Crystal record: NiCu2Sn (P-6m2)

NiCu2Sn was built from AgCu2Sn (P-6m2; itself made from AuSn by substitution) by replacing Ag by Ni.

We optimised the atoms and lattice with plane-wave r2SCAN in VASP, keeping the symmetry. For comparison we relaxed it with PBEsol (GPAW), the machine-learned potential PET-OMat-S and LDA (VASP).

Computing times, on virtual CPUs of a shared Intel Xeon server
Method | k-points | One run
r2SCAN (VASP) | 11×11×8 | not given
r2SCAN (GPAW) | 11×11×8 | 1.7 min on 6 CPUs
PBEsol (GPAW) | 11×11×8 | 1.9 min on 2 CPUs
LDA (VASP) | 11×11×8 | not given
rSCAN (VASP) | 11×11×8 | not given
PET-OMat-S | n/a | under 1 s on 1 CPU
One run is the wall time to compute the 4-atom cell from scratch, at fixed geometry with those k-points, plus any analysis of its bands, orbitals and charges, which differs between methods.

A machine-learned potential finds that this structure, once disturbed, distorts and gains at least 335 meV per atom. The properties listed below are for a state with no moment on Ni. The Fermi velocity is from interpolated bands, which at times puts it 10 to 20% too low. The density of states is a broadened average over interpolated bands, and can be 20% or more from the value at the Fermi level itself.

Property | Method and value
Formation energy (eV/atom) | r2SCAN gives 0.342, PBEsol gives 0.296, PET-OMat-S gives 0.266, LDA gives 0.299
Volume per atom (Å³) | r2SCAN gives 15.72, PBEsol gives 15.46, PET-OMat-S gives 16.08, LDA gives 14.96
Density of states at E_F (states/eV per atom) | r2SCAN gives 0.58, PBEsol gives 0.60, LDA gives 0.57
Mean Fermi velocity (10⁵ m/s) | r2SCAN gives 5.9, PBEsol gives 5.6, LDA gives 5.9

It has no band gap in r2SCAN.

A sample of this composition has been made, with a cell that fits Fm-3m (Schmetterer et al., 2014).

At 0 K, PET-OMat-S finds it unstable against strain. In r2SCAN it is unstable against its elements.

The crystal is hexagonal, P-6m2 (No. 187), with a = 3.884 Å, c = 4.813 Å. Its sites are Cu 2g (0, 0, 0.262); Ni 1f (2/3, 1/3, 1/2); Sn 1c (1/3, 2/3, 0).